Relaxed structures: Ba2PtPd3Ga4

In Ba2PtPd3Ga4, one Pd atom in 9 (5-fold site) was replaced by Zn, Ag or Cd. All runs used one cell of 30 atoms, in which the atoms and the lattice relaxed.

Ba2PtPd3Ga4 (C222), relaxed in PBEsol:
{"group": "C222", "cell": {"a": 6.296, "b": 6.303, "c": 10.352}, "sites": [["Ba", "4k", 0.25, 0.25, 0.7539], ["Ga", "2c", 0, 0.5, 0.5], ["Ga", "2d", 0, 0, 0.5], ["Ga", "4k", 0.25, 0.25, 0.1186], ["Pd", "2a", 0, 0, 0], ["Pd", "4k", 0.25, 0.25, 0.3741], ["Pt", "2b", 0, 0.5, 0]]}

Zn substituting for Pd (5-fold site) in Ba2PtPd3Ga4 (C222), 1 in 9, relaxed in PBEsol:
30
Lattice="-4.4786 4.4781 0 -4.4214 -8.8991 0 0 0 10.3775" pbc="T T T"
Pd -4.444 -4.397 0.006
Pt -6.641 -2.2 0.008
Pt -2.278 2.238 0.008
Pd -4.475 4.436 0.006
Ga -6.67 -4.43 1.232
Ga -2.213 -4.449 1.223
Ga -2.227 0.009 1.223
Ba -4.441 -2.2 2.545
Ba -4.478 2.238 2.545
Ba -4.431 -6.67 2.568
Pd -2.215 -4.452 3.876
Pd -6.67 -4.43 3.861
Pd -2.225 0.012 3.876
Ga -4.455 -4.396 5.175
Ga -6.637 -2.213 5.175
Ga -2.22 -2.22 5.177
Ga -4.46 0.019 5.178
Ga -2.282 2.251 5.175
Ga -4.464 4.434 5.175
Zn -4.431 -6.67 6.53
Pd -4.432 -2.191 6.505
Pd -4.487 2.229 6.505
Ba -2.225 -4.464 7.819
Ba -6.67 -4.43 7.82
Ba -2.215 0.024 7.819
Ga -4.438 -2.197 9.124
Ga -4.481 2.235 9.124
Ga -4.431 -6.67 9.273
Pt -2.22 -2.22 10.366
Pd -4.46 0.019 10.37

Zn substituting for Pd (5-fold site) in Ba2PtPd3Ga4 (C222), 1 in 9, relaxed in HSE06:
30
Lattice="-4.4969 4.4976 0 -4.6321 -9.1304 0 0 0 10.447" pbc="T T T"
Pd -4.572 -4.532 0.014
Pt -6.786 -2.321 0.012
Pt -2.298 2.231 0.012
Pd -4.512 4.442 0.014
Ga -6.858 -4.61 1.165
Ga -2.313 -4.56 1.191
Ga -2.274 -0.028 1.191
Ba -4.54 -2.289 2.539
Ba -4.544 2.199 2.539
Ba -4.61 -6.859 2.604
Pd -6.858 -4.61 3.822
Pd -2.331 -4.576 3.935
Pd -2.256 -0.011 3.935
Ga -4.64 -4.49 5.198
Ga -6.741 -2.389 5.198
Ga -2.294 -2.294 5.208
Ga -4.542 -0.045 5.212
Ga -2.343 2.299 5.198
Ga -4.444 4.4 5.198
Zn -4.61 -6.859 6.528
Pd -4.531 -2.281 6.568
Pd -4.553 2.191 6.568
Ba -6.858 -4.61 7.905
Ba -2.353 -4.601 7.873
Ba -2.234 0.013 7.873
Ga -4.546 -2.296 9.231
Ga -4.538 2.206 9.231
Ga -4.61 -6.859 9.429
Pt -2.294 -2.294 10.431
Pd -4.542 -0.045 10.437

Ag substituting for Pd (5-fold site) in Ba2PtPd3Ga4 (C222), 1 in 9, relaxed in PBEsol:
30
Lattice="-4.4727 4.4707 0 -4.4818 -8.9505 0 0 0 10.3586" pbc="T T T"
Pd -8.928 -4.5 0.019
Pd -4.505 -4.457 0.019
Pt -6.696 -2.261 0.019
Pt -2.256 2.255 0.019
Ga -2.258 -4.489 1.202
Ga -2.221 0.012 1.202
Ga -6.717 -4.478 1.27
Ba -4.444 -2.206 2.505
Ba -4.507 2.2 2.505
Ba -4.48 -6.714 2.617
Pd -6.717 -4.478 3.888
Pd -6.704 0.006 3.856
Pd -2.247 -0.012 3.856
Ga -4.464 -4.343 5.132
Ga -6.583 -2.226 5.131
Ga -2.368 2.22 5.131
Ga -4.488 4.336 5.132
Ga -2.239 -2.238 5.171
Ga -4.476 -0.003 5.171
Ag -4.48 -6.714 6.429
Pd -4.436 -2.197 6.53
Pd -4.515 2.191 6.53
Ba -6.717 -4.478 7.804
Ba -2.256 -4.489 7.827
Ba -2.223 0.012 7.827
Ga -4.474 -2.236 9.139
Ga -4.477 2.23 9.139
Ga -4.48 -6.714 9.242
Pt -2.239 -2.238 10.351
Pd -4.476 -0.003 10.356

Ag substituting for Pd (5-fold site) in Ba2PtPd3Ga4 (C222), 1 in 9, relaxed in HSE06:
30
Lattice="-4.4029 4.4022 0 -4.9226 -9.3242 0 0 0 10.3507" pbc="T T T"
Pd -4.749 -4.711 0.029
Pt -6.921 -2.547 0.029
Pt -2.231 2.2 0.029
Pd -4.404 4.364 0.029
Ga -7.037 -4.835 1.19
Ga -2.462 -4.664 1.16
Ga -2.287 -0.085 1.16
Ba -4.612 -2.41 2.486
Ba -4.54 2.064 2.486
Ba -4.836 -7.036 2.627
Pd -7.037 -4.835 3.866
Pd -6.86 -0.255 3.895
Pd -2.292 -0.092 3.895
Ga -4.76 -4.583 5.114
Ga -6.788 -2.557 5.113
Ga -2.364 2.21 5.113
Ga -4.392 4.236 5.114
Ga -2.375 -2.374 5.166
Ga -4.576 -0.173 5.162
Ag -4.836 -7.036 6.391
Pd -4.619 -2.415 6.517
Pd -4.534 2.068 6.517
Ba -7.037 -4.835 7.843
Ba -2.497 -4.697 7.81
Ba -2.252 -0.052 7.81
Ga -4.654 -2.451 9.173
Ga -4.498 2.104 9.173
Ga -4.836 -7.036 9.35
Pt -2.375 -2.374 10.332
Pd -4.576 -0.173 10.33

Cd substituting for Pd (5-fold site) in Ba2PtPd3Ga4 (C222), 1 in 9, relaxed in PBEsol:
30
Lattice="-4.52 4.5147 0 -4.444 -8.9535 0 0 0 10.3704" pbc="T T T"
Pd -8.915 -4.484 0.031
Pd -4.518 -4.419 0.031
Pt -6.687 -2.242 0.032
Pt -2.303 2.293 0.032
Ga -2.255 -4.502 1.189
Ga -2.215 0.038 1.189
Ga -6.717 -4.451 1.303
Ba -4.427 -2.163 2.479
Ba -4.562 2.213 2.479
Ba -4.457 -6.709 2.662
Pd -2.26 -0.005 3.842
Pd -6.729 0.055 3.842
Pd -6.717 -4.451 3.901
Ga -4.443 -4.235 5.105
Ga -6.505 -2.178 5.105
Ga -2.484 2.228 5.105
Ga -4.546 4.286 5.105
Ga -2.235 -2.232 5.158
Ga -4.495 0.025 5.156
Cd -4.457 -6.709 6.416
Pd -4.409 -2.143 6.564
Pd -4.581 2.193 6.564
Ba -6.717 -4.451 7.812
Ba -2.238 -4.492 7.85
Ba -2.231 0.028 7.85
Ga -4.474 -2.209 9.15
Ga -4.516 2.259 9.15
Ga -4.457 -6.709 9.356
Pt -2.235 -2.232 10.358
Pd -4.495 0.025 10.368

Cd substituting for Pd (5-fold site) in Ba2PtPd3Ga4 (C222), 1 in 9, relaxed in HSE06:
30
Lattice="-4.5983 4.5931 0 -4.5042 -9.0922 0 0 0 10.477" pbc="T T T"
Pd -9.042 -4.552 0.04
Pd -4.596 -4.478 0.04
Pt -6.789 -2.273 0.04
Pt -2.345 2.336 0.04
Ga -2.291 -4.576 1.153
Ga -2.245 0.046 1.153
Ga -6.819 -4.515 1.29
Ba -4.478 -2.174 2.479
Ba -4.656 2.237 2.479
Ba -4.52 -6.811 2.72
Pd -2.298 -0.004 3.892
Pd -6.836 0.067 3.892
Pd -6.819 -4.515 3.953
Ga -4.503 -4.234 5.143
Ga -6.546 -2.198 5.142
Ga -2.588 2.261 5.142
Ga -4.631 4.296 5.143
Ga -2.268 -2.265 5.205
Ga -4.567 0.031 5.206
Cd -4.52 -6.811 6.422
Pd -4.459 -2.153 6.656
Pd -4.675 2.216 6.656
Ba -2.282 -4.575 7.938
Ba -6.819 -4.515 7.895
Ba -2.253 0.044 7.938
Ga -4.543 -2.238 9.283
Ga -4.591 2.301 9.283
Ga -4.52 -6.811 9.534
Pt -2.268 -2.265 10.454
Pd -4.567 0.031 10.463
